Relaxed structures: ZnIn2Se4

Sheets with different numbers of (0001) layers were taken from layered ZnIn2Se4, stacked as in the bulk. Indices refer to the conventional cell of the ordered crystal (P3m1). Each sheet stands free in vacuum, and its atoms and in-plane lattice relaxed.

ZnIn2Se4 (P3m1), relaxed in rVV10 (VASP):
{"group": "P3m1", "cell": {"a": 4.127, "c": 13.144}, "sites": [["In", "1b", "1/3", "2/3", 0.3723], ["In", "1c", "2/3", "1/3", 0.695], ["Se", "1a", 0, 0, 0.2804], ["Se", "1a", 0, 0, 0.8011], ["Se", "1b", "1/3", "2/3", 0.0552], ["Se", "1b", "1/3", "2/3", 0.5718], ["Zn", "1a", 0, 0, 0.0036]]}

ZnIn2Se4 (P3m1), relaxed in r2SCAN+rVV10 (our DFT code):
{"group": "P3m1", "cell": {"a": 4.036, "c": 12.934}, "sites": [["In", "1b", "1/3", "2/3", 0.3738], ["In", "1c", "2/3", "1/3", 0.6953], ["Se", "1a", 0, 0, 0.283], ["Se", "1a", 0, 0, 0.8], ["Se", "1b", "1/3", "2/3", 0.0521], ["Se", "1b", "1/3", "2/3", 0.5718], ["Zn", "1a", 0, 0, 0.0034]]}

A sheet of ZnIn2Se4 (P3m1), 1 layer, relaxed in r2SCAN+D3(BJ) (our DFT code):
7
Lattice="4.039 0 0 -2.0195 3.4979 0 0 0 23.1663" pbc="T T F"
Se 0 0 6.558
In 0 2.332 7.781
Se 0 2.332 10.3
In 2.019 1.166 11.961
Se 0 0 13.278
Zn 0 0 16.049
Se 0 2.332 16.535

A sheet of ZnIn2Se4 (P3m1), 1 layer, relaxed in rVV10 (VASP):
7
Lattice="4.1221 0 0 -2.061 3.5698 0 0 0 23.1663" pbc="T T F"
Se 0 0 6.442
In 0 2.38 7.699
Se 0 2.38 10.277
In 2.061 1.19 11.963
Se 0 0 13.327
Zn 0 0 16.1
Se 0 2.38 16.657

A sheet of ZnIn2Se4 (P3m1), 1 layer, relaxed in r2SCAN+rVV10 (our DFT code):
7
Lattice="4.0366 0 0 -2.0183 3.4958 0 0 0 23.1663" pbc="T T F"
Se 0 0 6.555
In 0 2.331 7.78
Se 0 2.331 10.3
In 2.018 1.165 11.961
Se 0 0 13.281
Zn 0 0 16.049
Se 0 2.331 16.538

A sheet of ZnIn2Se4 (P3m1), 2 layers, relaxed in r2SCAN+D3(BJ) (our DFT code):
14
Lattice="4.0363 0 0 -2.0182 3.4956 0 0 0 36.2917" pbc="T T F"
Se 0 0 6.591
In 0 2.33 7.805
Se 0 2.33 10.341
In 2.018 1.165 11.98
Se 0 0 13.31
Zn 0 0 16.013
Se 0 2.33 16.562
Se 0 0 19.693
In 0 2.33 20.887
Se 0 2.33 23.423
In 2.018 1.165 25.052
Se 0 0 26.387
Zn 0 0 29.094
Se 0 2.33 29.667

A sheet of ZnIn2Se4 (P3m1), 2 layers, relaxed in rVV10 (VASP):
14
Lattice="4.1221 0 0 -2.0611 3.5699 0 0 0 36.2917" pbc="T T F"
Se 0 0 6.384
In 0 2.38 7.627
Se 0 2.38 10.224
In 2.061 1.19 11.888
Se 0 0 13.263
Zn 0 0 15.985
Se 0 2.38 16.597
Se 0 0 19.659
In 0 2.38 20.889
Se 0 2.38 23.489
In 2.061 1.19 25.141
Se 0 0 26.523
Zn 0 0 29.25
Se 0 2.38 29.887

A sheet of ZnIn2Se4 (P3m1), 2 layers, relaxed in r2SCAN+rVV10 (our DFT code):
14
Lattice="4.0352 0 0 -2.0176 3.4946 0 0 0 36.2917" pbc="T T F"
Se 0 0 6.588
In 0 2.33 7.803
Se 0 2.33 10.34
In 2.018 1.165 11.979
Se 0 0 13.313
Zn 0 0 16.013
Se 0 2.33 16.568
Se 0 0 19.687
In 0 2.33 20.885
Se 0 2.33 23.423
In 2.018 1.165 25.053
Se 0 0 26.39
Zn 0 0 29.095
Se 0 2.33 29.669
